Y3PTe2 (P-3m1)

This crystal was derived from Y3PS2 (P-3m1) by replacing S by Te.

r2SCAN: meta-GGA DFT (our DFT code), gave the structure
PBEsol: plane-wave DFT (our DFT code), relaxed for itself

Computing times, on virtual CPUs of a shared AMD EPYC server
Method | k-points | One run
r2SCAN (our DFT code) | 11×11×4 | 43 s on 1 CPU
PBEsol (our DFT code) | 11×11×4 | 23 s on 1 CPU
MS2 (VASP) | 11×11×4 | not given
HSE06 (our DFT code) | 9×9×3 | 41 s on 4 CPUs
One run is the wall time to compute the 6-atom cell from scratch, at fixed geometry with those k-points, plus any analysis of its bands, orbitals and charges, which differs between methods.

The formation energy's elemental references include orthorhombic P. The plasma energy is the unscreened one, from the bands' slopes on the Fermi surface, which was sampled on a fine grid of its own, and not on the k-mesh. It is not the plasmon's energy, which is shifted by transitions between bands. Among metals that have been measured, Drude fits to optical data mostly come within 10% of such values for simple and noble metals. They are up to about 40% lower for transition metals and their compounds, and lower still for strongly correlated ones. The mean over directions is a root mean square. The resistivity is only the part that phonons cause in a perfect, ordered crystal, by the Boltzmann equation with harmonic phonons and no thermal expansion. In tests, half of 74 compounds measured 1.1 to 2 times r2SCAN's value, or 1.2 to 2.1 times PBEsol's, in part from their defects. A quarter measured more, carbides often several times as much, and a few about a third less than was computed. The mean over directions is the inverse of the mean conductivity, and is near a polycrystal's value.

{"space_group": "P-3m1 (No. 164)", "abc_angstrom": [4.189, 4.189, 10.697], "angles": [90, 90, 120], "sites": [["P", "1b", 0, 0, 0.5], ["Te", "2d", 0.6667, 0.3333, 0.1759], ["Y", "1a", 0, 0, 0], ["Y", "2d", 0.3333, 0.6667, 0.3663]]}

Method | Formation energy (eV/atom) | Volume per atom (Å³) | Resistivity from phonons at 300 K (mean over directions), in μΩ cm | Drude plasma energy (mean over directions), in eV
r2SCAN | −1.719 | 27.09 | 38.0 | 3.74
PBEsol | −1.542 | 25.98 | 33.7 | 3.96

It has no band gap in r2SCAN, and the states at the Fermi level are mainly Y d. It has none in HSE06 either.

At 0 K, r2SCAN finds no imaginary vibration in a supercell of 192 atoms.